Relaxed structures: BeHgZn2S4

A uniaxial stress strained BeHgZn2S4 along [1-100]. Positive strain is tensile. Indices refer to the conventional cell of the ordered crystal (R3m). The atoms and the rest of the lattice relaxed, so that the only stress is the imposed one.

BeHgZn2S4 (R3m), -1.5% uniaxial strain along [1-100], relaxed in r2SCAN:
{"group": "Cm", "cell": {"a": 6.456, "b": 3.808, "c": 12.913, "beta": 100.07}, "sites": [["Be", "2a", 0.2432, 0.5, 0.2363], ["Hg", "2a", 0.499, 0, 0.4803], ["S", "2a", 0.1889, 0.5, 0.0729], ["S", "2a", 0.1951, 0, 0.5808], ["S", "2a", 0.4271, 0, 0.2844], ["S", "2a", 0.4403, 0.5, 0.8264], ["Zn", "2a", 0.0025, 0, 0.0077], ["Zn", "2a", 0.2539, 0, 0.7613]]}

BeHgZn2S4 (R3m), -1.5% uniaxial strain along [1-100], relaxed in PBEsol:
{"group": "Cm", "cell": {"a": 6.416, "b": 3.785, "c": 12.809, "beta": 100.09}, "sites": [["Be", "2a", 0.2442, 0.5, 0.2375], ["Hg", "2a", 0.4982, 0, 0.4802], ["S", "2a", 0.1892, 0.5, 0.0732], ["S", "2a", 0.1943, 0, 0.5799], ["S", "2a", 0.4269, 0, 0.2842], ["S", "2a", 0.4403, 0.5, 0.826], ["Zn", "2a", 0.0029, 0, 0.008], ["Zn", "2a", 0.254, 0, 0.761]]}

BeHgZn2S4 (R3m), -0.75% uniaxial strain along [1-100], relaxed in r2SCAN:
{"group": "Cm", "cell": {"a": 6.505, "b": 3.796, "c": 12.891, "beta": 99.91}, "sites": [["Be", "2a", 0.2442, 0.5, 0.2363], ["Hg", "2a", 0.4963, 0, 0.4806], ["S", "2a", 0.1899, 0.5, 0.0727], ["S", "2a", 0.1943, 0, 0.5807], ["S", "2a", 0.4276, 0, 0.2843], ["S", "2a", 0.4412, 0.5, 0.8262], ["Zn", "2a", 0.0026, 0, 0.0078], ["Zn", "2a", 0.2539, 0, 0.7614]]}

BeHgZn2S4 (R3m), -0.75% uniaxial strain along [1-100], relaxed in PBEsol:
{"group": "Cm", "cell": {"a": 6.465, "b": 3.772, "c": 12.786, "beta": 99.94}, "sites": [["Be", "2a", 0.245, 0.5, 0.2375], ["Hg", "2a", 0.4959, 0, 0.4805], ["S", "2a", 0.1901, 0.5, 0.073], ["S", "2a", 0.1938, 0, 0.5797], ["S", "2a", 0.4275, 0, 0.2841], ["S", "2a", 0.4411, 0.5, 0.8258], ["Zn", "2a", 0.0028, 0, 0.0082], ["Zn", "2a", 0.2539, 0, 0.7611]]}

BeHgZn2S4 (R3m), +0.75% uniaxial strain along [1-100], relaxed in r2SCAN:
{"group": "Cm", "cell": {"a": 6.603, "b": 3.772, "c": 12.847, "beta": 99.66}, "sites": [["Be", "2a", 0.2468, 0.5, 0.2364], ["Hg", "2a", 0.4912, 0, 0.4812], ["S", "2a", 0.1917, 0.5, 0.0723], ["S", "2a", 0.1928, 0, 0.5803], ["S", "2a", 0.4285, 0, 0.2842], ["S", "2a", 0.4427, 0.5, 0.8258], ["Zn", "2a", 0.0027, 0, 0.0081], ["Zn", "2a", 0.2537, 0, 0.7617]]}

BeHgZn2S4 (R3m), +0.75% uniaxial strain along [1-100], relaxed in PBEsol:
{"group": "Cm", "cell": {"a": 6.563, "b": 3.75, "c": 12.739, "beta": 99.68}, "sites": [["Be", "2a", 0.2468, 0.5, 0.2376], ["Hg", "2a", 0.4917, 0, 0.4812], ["S", "2a", 0.1916, 0.5, 0.0726], ["S", "2a", 0.1928, 0, 0.5794], ["S", "2a", 0.4285, 0, 0.284], ["S", "2a", 0.4425, 0.5, 0.8254], ["Zn", "2a", 0.0026, 0, 0.0084], ["Zn", "2a", 0.2535, 0, 0.7614]]}

BeHgZn2S4 (R3m), +1.5% uniaxial strain along [1-100], relaxed in r2SCAN:
{"group": "Cm", "cell": {"a": 6.652, "b": 3.761, "c": 12.825, "beta": 99.56}, "sites": [["Be", "2a", 0.2484, 0.5, 0.2364], ["Hg", "2a", 0.4885, 0, 0.4816], ["S", "2a", 0.1919, 0, 0.5802], ["S", "2a", 0.1926, 0.5, 0.0721], ["S", "2a", 0.4289, 0, 0.2841], ["S", "2a", 0.4434, 0.5, 0.8256], ["Zn", "2a", 0.0028, 0, 0.0082], ["Zn", "2a", 0.2536, 0, 0.7618]]}

BeHgZn2S4 (R3m), +1.5% uniaxial strain along [1-100], relaxed in PBEsol:
{"group": "Cm", "cell": {"a": 6.611, "b": 3.739, "c": 12.716, "beta": 99.56}, "sites": [["Be", "2a", 0.248, 0.5, 0.2376], ["Hg", "2a", 0.4893, 0, 0.4815], ["S", "2a", 0.192, 0, 0.5792], ["S", "2a", 0.1925, 0.5, 0.0724], ["S", "2a", 0.429, 0, 0.2839], ["S", "2a", 0.4431, 0.5, 0.8252], ["Zn", "2a", 0.0027, 0, 0.0086], ["Zn", "2a", 0.2534, 0, 0.7616]]}

BeHgZn2S4 (R3m), +1.5% uniaxial strain along [1-100], other dimensions held, relaxed in r2SCAN:
{"group": "Cm", "cell": {"a": 6.652, "b": 3.784, "c": 12.875, "beta": 99.92}, "sites": [["Be", "2a", 0.2485, 0.5, 0.2362], ["Hg", "2a", 0.4895, 0, 0.4818], ["S", "2a", 0.1921, 0.5, 0.0721], ["S", "2a", 0.1924, 0, 0.5801], ["S", "2a", 0.4295, 0, 0.2843], ["S", "2a", 0.4427, 0.5, 0.8256], ["Zn", "2a", 0.0024, 0, 0.0082], ["Zn", "2a", 0.2529, 0, 0.7617]]}

BeHgZn2S4 (R3m), +1.5% uniaxial strain along [1-100], other dimensions held, relaxed in PBEsol:
{"group": "Cm", "cell": {"a": 6.611, "b": 3.761, "c": 12.768, "beta": 99.94}, "sites": [["Be", "2a", 0.2483, 0.5, 0.2375], ["Hg", "2a", 0.49, 0, 0.4818], ["S", "2a", 0.1921, 0.5, 0.0723], ["S", "2a", 0.1925, 0, 0.5791], ["S", "2a", 0.4296, 0, 0.2842], ["S", "2a", 0.4425, 0.5, 0.8252], ["Zn", "2a", 0.0023, 0, 0.0085], ["Zn", "2a", 0.2527, 0, 0.7615]]}
